Relaxed structures: CdHg2SeTe2

In CdHg2SeTe2, one Cd atom in 5 was replaced by Al or V. All runs used one cell of 30 atoms, in which the atoms and the lattice relaxed.

CdHg2SeTe2 (I-4m2), relaxed in r2SCAN:
{"group": "I-4m2", "cell": {"a": 4.56, "c": 19.284}, "sites": [["Cd", "2a", 0, 0, 0], ["Hg", "4e", 0, 0, 0.3262], ["Se", "2d", 0, 0.5, 0.75], ["Te", "4f", 0, 0.5, 0.0868]]}

CdHg2SeTe2 (I-4m2), relaxed in PBEsol:
{"group": "I-4m2", "cell": {"a": 4.511, "c": 19.144}, "sites": [["Cd", "2a", 0, 0, 0], ["Hg", "4e", 0, 0, 0.3263], ["Se", "2d", 0, 0.5, 0.75], ["Te", "4f", 0, 0.5, 0.0866]]}

CdHg2SeTe2 (I-4m2), relaxed in r2SCAN+D3(BJ)-ATM:
{"group": "I-4m2", "cell": {"a": 4.542, "c": 19.161}, "sites": [["Cd", "2a", 0, 0, 0], ["Hg", "4e", 0, 0, 0.3261], ["Se", "2d", 0, 0.5, 0.75], ["Te", "4f", 0, 0.5, 0.0868]]}

CdHg2SeTe2 (I-4m2), relaxed in HSE06:
{"group": "I-4m2", "cell": {"a": 4.559, "c": 19.208}, "sites": [["Cd", "2a", 0, 0, 0], ["Hg", "4e", 0, 0, 0.3266], ["Se", "2d", 0, 0.5, 0.75], ["Te", "4f", 0, 0.5, 0.0869]]}

CdHg2SeTe2 (I-4m2), relaxed in HSEsol:
{"group": "I-4m2", "cell": {"a": 4.5, "c": 18.971}, "sites": [["Cd", "2a", 0, 0, 0], ["Hg", "4e", 0, 0, 0.3263], ["Se", "2d", 0, 0.5, 0.75], ["Te", "4f", 0, 0.5, 0.087]]}

Al substituting for Cd in CdHg2SeTe2 (I-4m2), 1 in 5, relaxed in r2SCAN:
{"group": "I-4", "cell": {"a": 10.175, "c": 19.26}, "sites": [["Al", "2a", 0, 0, 0], ["Cd", "8g", 0.1088, 0.3001, 0.5021], ["Hg", "4e", 0, 0, 0.329], ["Hg", "8g", 0.0915, 0.2993, 0.825], ["Hg", "8g", 0.1025, 0.2994, 0.175], ["Se", "2c", 0, 0.5, 0.25], ["Se", "8g", 0.1029, 0.8002, 0.7468], ["Te", "4f", 0, 0.5, 0.5859], ["Te", "8g", 0.0938, 0.7951, 0.4146], ["Te", "8g", 0.0941, 0.8137, 0.0825]]}

Al substituting for Cd in CdHg2SeTe2 (I-4m2), 1 in 5, relaxed in PBEsol:
{"group": "I-4", "cell": {"a": 10.071, "c": 19.119}, "sites": [["Al", "2a", 0, 0, 0], ["Cd", "8g", 0.1082, 0.2999, 0.502], ["Hg", "4e", 0, 0, 0.3287], ["Hg", "8g", 0.0923, 0.2993, 0.8253], ["Hg", "8g", 0.1022, 0.2994, 0.1746], ["Se", "2c", 0, 0.5, 0.25], ["Se", "8g", 0.1029, 0.8001, 0.7471], ["Te", "4f", 0, 0.5, 0.5858], ["Te", "8g", 0.094, 0.7953, 0.4146], ["Te", "8g", 0.0948, 0.8122, 0.0831]]}

Al substituting for Cd in CdHg2SeTe2 (I-4m2), 1 in 5, relaxed in r2SCAN+D3(BJ)-ATM:
{"group": "I-4", "cell": {"a": 10.129, "c": 19.159}, "sites": [["Al", "2a", 0, 0, 0], ["Cd", "8g", 0.1089, 0.3001, 0.5021], ["Hg", "4e", 0, 0, 0.3292], ["Hg", "8g", 0.0914, 0.2992, 0.8248], ["Hg", "8g", 0.1019, 0.2992, 0.175], ["Se", "2c", 0, 0.5, 0.25], ["Se", "8g", 0.1031, 0.8003, 0.7466], ["Te", "4f", 0, 0.5, 0.586], ["Te", "8g", 0.0938, 0.7947, 0.4146], ["Te", "8g", 0.0943, 0.8137, 0.0826]]}

Al substituting for Cd in CdHg2SeTe2 (I-4m2), 1 in 5, relaxed in HSE06:
{"group": "I-4", "cell": {"a": 10.174, "c": 19.284}, "sites": [["Al", "2a", 0, 0, 0], ["Cd", "8g", 0.1081, 0.3, 0.5021], ["Hg", "4e", 0, 0, 0.3286], ["Hg", "8g", 0.0927, 0.2995, 0.8254], ["Hg", "8g", 0.1027, 0.2995, 0.1746], ["Se", "2c", 0, 0.5, 0.25], ["Se", "8g", 0.1028, 0.7999, 0.7474], ["Te", "4f", 0, 0.5, 0.5862], ["Te", "8g", 0.0937, 0.8136, 0.0823], ["Te", "8g", 0.094, 0.7955, 0.4144]]}

V substituting for Cd in CdHg2SeTe2 (I-4m2), 1 in 5, spin-polarized, relaxed in r2SCAN:
{"group": "I-4", "cell": {"a": 10.131, "c": 19.381}, "sites": [["Cd", "8g", 0.1074, 0.3012, 0.5004], ["Hg", "4e", 0, 0, 0.3286], ["Hg", "8g", 0.0973, 0.2996, 0.8256], ["Hg", "8g", 0.0993, 0.299, 0.1742], ["Se", "2c", 0, 0.5, 0.25], ["Se", "8g", 0.1012, 0.8004, 0.7485], ["Te", "4f", 0, 0.5, 0.5863], ["Te", "8g", 0.0947, 0.8123, 0.0844], ["Te", "8g", 0.0963, 0.7959, 0.4142], ["V", "2a", 0, 0, 0]]}

V substituting for Cd in CdHg2SeTe2 (I-4m2), 1 in 5, spin-polarized, relaxed in PBEsol:
{"group": "I-4", "cell": {"a": 10.043, "c": 19.134}, "sites": [["Cd", "8g", 0.1064, 0.3003, 0.5008], ["Hg", "4e", 0, 0, 0.3281], ["Hg", "8g", 0.0972, 0.2989, 0.8259], ["Hg", "8g", 0.0974, 0.2985, 0.1734], ["Se", "2c", 0, 0.5, 0.25], ["Se", "8g", 0.1017, 0.8004, 0.7487], ["Te", "4f", 0, 0.5, 0.5862], ["Te", "8g", 0.0946, 0.8138, 0.0823], ["Te", "8g", 0.0962, 0.7958, 0.414], ["V", "2a", 0, 0, 0]]}

V substituting for Cd in CdHg2SeTe2 (I-4m2), 1 in 5, spin-polarized, relaxed in r2SCAN+D3(BJ)-ATM:
{"group": "I-4", "cell": {"a": 10.081, "c": 19.298}, "sites": [["Cd", "8g", 0.1078, 0.3013, 0.5004], ["Hg", "4e", 0, 0, 0.3287], ["Hg", "8g", 0.0975, 0.2996, 0.8255], ["Hg", "8g", 0.0991, 0.2989, 0.1742], ["Se", "2c", 0, 0.5, 0.25], ["Se", "8g", 0.1011, 0.8005, 0.7485], ["Te", "4f", 0, 0.5, 0.5863], ["Te", "8g", 0.0948, 0.8124, 0.0846], ["Te", "8g", 0.0962, 0.7957, 0.4142], ["V", "2a", 0, 0, 0]]}

V substituting for Cd in CdHg2SeTe2 (I-4m2), 1 in 5, spin-polarized, relaxed in HSE06:
{"group": "I-4", "cell": {"a": 10.113, "c": 19.407}, "sites": [["Cd", "8g", 0.1072, 0.3026, 0.4987], ["Hg", "4e", 0, 0, 0.3287], ["Hg", "8g", 0.0998, 0.3004, 0.8264], ["Hg", "8g", 0.1008, 0.2995, 0.1744], ["Se", "2c", 0, 0.5, 0.25], ["Se", "8g", 0.0995, 0.8002, 0.749], ["Te", "4f", 0, 0.5, 0.5861], ["Te", "8g", 0.0951, 0.8089, 0.0875], ["Te", "8g", 0.0984, 0.7974, 0.4142], ["V", "2a", 0, 0, 0]]}

V substituting for Cd in CdHg2SeTe2 (I-4m2), 1 in 5, spin-polarized, relaxed in HSEsol:
{"group": "I-4", "cell": {"a": 9.981, "c": 19.157}, "sites": [["Cd", "8g", 0.1075, 0.3027, 0.4989], ["Hg", "4e", 0, 0, 0.3284], ["Hg", "8g", 0.0997, 0.3003, 0.8263], ["Hg", "8g", 0.1011, 0.2997, 0.1745], ["Se", "2c", 0, 0.5, 0.25], ["Se", "8g", 0.0995, 0.8001, 0.749], ["Te", "4f", 0, 0.5, 0.5862], ["Te", "8g", 0.0949, 0.8093, 0.0874], ["Te", "8g", 0.098, 0.7974, 0.4143], ["V", "2a", 0, 0, 0]]}
